Relaxed structures: NaAgCdSiS2Se2

In NaAgCdSiS2Se2, every Ag atom was replaced by Li, K or Au. Each began in the structure of NaAgCdSiS2Se2, and the atoms and the lattice relaxed within its symmetry.

NaAgCdSiS2Se2 (P1), relaxed in r2SCAN:
8
Lattice="6.7988 -2.9752 0.2689 6.679 2.6988 0.2204 -2.3629 0.0081 5.0734" pbc="T T T"
Se 4.76 1.491 1.003
Na 2.611 -0.189 1.673
S 7.261 -1.602 2.212
Si 5.634 -2.858 2.767
S 3.914 -1.773 3.391
Ag 8.369 -0.307 4.104
Se 6.377 1.517 4.405
Cd 4.409 -0.069 5.256

NaAgCdSiS2Se2 (P1), relaxed in PBEsol:
8
Lattice="6.761 -2.9723 0.2622 6.6208 2.6471 0.2042 -2.3531 0.0079 5.028" pbc="T T T"
Se 4.707 1.437 0.947
Na 2.562 -0.208 1.699
S 7.222 -1.579 2.182
Si 5.605 -2.861 2.726
S 3.874 -1.798 3.372
Ag 8.304 -0.332 4.054
Se 6.352 1.466 4.353
Cd 4.38 -0.084 5.186

NaAgCdSiS2Se2 (P1), relaxed in r2SCAN+D3(BJ):
8
Lattice="6.7192 -3.044 0.347 6.5388 2.6194 0.2807 -2.2691 0.0188 4.9907" pbc="T T T"
Se 4.636 1.394 1.067
Na 2.502 -0.315 1.759
S 7.216 -1.631 2.198
Si 5.616 -2.894 2.783
S 3.904 -1.825 3.42
Ag 8.25 -0.491 4.191
Se 6.376 1.501 4.382
Cd 4.408 -0.07 5.201

NaLiCdSiS2Se2 (P1), relaxed in PBEsol:
8
Lattice="6.5979 -2.9579 0.2622 6.4642 2.6444 0.2113 -2.2931 0.0126 5.0478" pbc="T T T"
Se 4.583 1.503 0.942
Na 2.517 -0.241 1.647
S 7.074 -1.529 2.244
Si 5.47 -2.837 2.744
S 3.729 -1.812 3.42
Li 8.107 -0.318 4.08
Se 6.245 1.441 4.33
Cd 4.267 -0.091 5.227

NaLiCdSiS2Se2 (P1), relaxed in r2SCAN+D3(BJ):
8
Lattice="6.5488 -2.9607 0.2051 6.4268 2.672 0.1602 -2.3201 0.0128 5.0539" pbc="T T T"
Se 4.54 1.531 0.9
Na 2.504 -0.215 1.607
S 7.008 -1.546 2.198
Si 5.407 -2.845 2.695
S 3.674 -1.813 3.358
Li 8.025 -0.282 4
Se 6.172 1.457 4.284
Cd 4.191 -0.084 5.184

KNaCdSiS2Se2 (P1), relaxed in PBEsol:
8
Lattice="6.3669 -2.4928 1.3283 6.5147 2.8889 1.3753 -1.4273 0.0012 5.2962" pbc="T T T"
Na 2.701 -0.823 2.155
Se 4.651 2.073 2.442
S 7.348 -1.031 3.153
Si 5.675 -2.09 3.948
S 4.069 -0.945 4.746
Se 6.911 2.019 5.565
K 8.647 -0.67 5.993
Cd 5.031 0.477 6.621

KNaCdSiS2Se2 (P1), relaxed in r2SCAN+D3(BJ):
8
Lattice="6.352 -2.4853 1.3323 6.5132 2.9174 1.3847 -1.4184 0.0031 5.2886" pbc="T T T"
Na 2.709 -0.813 2.163
Se 4.651 2.114 2.45
S 7.334 -1.03 3.153
Si 5.666 -2.082 3.948
S 4.076 -0.929 4.74
Se 6.912 2.043 5.559
K 8.624 -0.654 6.007
Cd 5.03 0.504 6.623

NaAuCdSiS2Se2 (P1), relaxed in PBEsol:
8
Lattice="6.719 -3.2004 0.5344 6.5089 2.6939 0.4182 -2.1414 -0.0142 4.7055" pbc="T T T"
Se 4.662 1.45 1.206
Na 2.455 -0.394 1.795
S 7.285 -1.604 2.231
Si 5.672 -2.882 2.881
S 3.91 -1.908 3.496
Se 6.53 1.558 4.176
Au 8.287 -1.165 4.287
Cd 4.574 0.029 4.969

NaAuCdSiS2Se2 (P1), relaxed in r2SCAN+D3(BJ):
8
Lattice="6.6956 -3.2075 0.5896 6.5154 2.7628 0.4769 -2.0952 -0.0216 4.646" pbc="T T T"
Se 4.678 1.502 1.263
Na 2.48 -0.369 1.8
S 7.278 -1.609 2.269
Si 5.666 -2.888 2.897
S 3.935 -1.877 3.488
Se 6.562 1.643 4.196
Au 8.266 -1.195 4.351
Cd 4.637 0.054 4.963

NaAuCdSiS2Se2 (P1), held on the lattice of NaAgCdSiS2Se2, relaxed in r2SCAN:
8
Lattice="6.7999 -2.974 0.2685 6.6808 2.6996 0.22 -2.3637 0.0079 5.0741" pbc="T T T"
Se 4.795 1.499 1.092
Na 2.542 -0.205 1.664
S 7.274 -1.45 2.164
Si 5.631 -2.685 2.807
S 3.881 -1.718 3.443
Au 8.276 -0.935 4.241
Se 6.471 1.6 4.287
Cd 4.474 0.111 5.113

NaAuCdSiS2Se2 (P1), held on the lattice of NaAgCdSiS2Se2, relaxed in PBEsol:
8
Lattice="6.7611 -2.9722 0.2621 6.6208 2.6471 0.2041 -2.3532 0.0079 5.028" pbc="T T T"
Se 4.732 1.443 1.05
Na 2.486 -0.249 1.689
S 7.231 -1.445 2.117
Si 5.605 -2.696 2.775
S 3.83 -1.766 3.441
Au 8.24 -0.87 4.158
Se 6.451 1.531 4.238
Cd 4.43 0.091 5.049

NaAuCdSiS2Se2 (P1), held on the lattice of NaAgCdSiS2Se2, relaxed in r2SCAN+D3(BJ):
8
Lattice="6.7189 -3.0451 0.3482 6.5379 2.6189 0.2818 -2.268 0.019 4.9898" pbc="T T T"
Se 4.661 1.422 1.142
Na 2.439 -0.335 1.732
S 7.233 -1.503 2.181
Si 5.61 -2.745 2.833
S 3.864 -1.775 3.469
Au 8.227 -1.013 4.268
Se 6.433 1.546 4.277
Cd 4.441 0.069 5.103
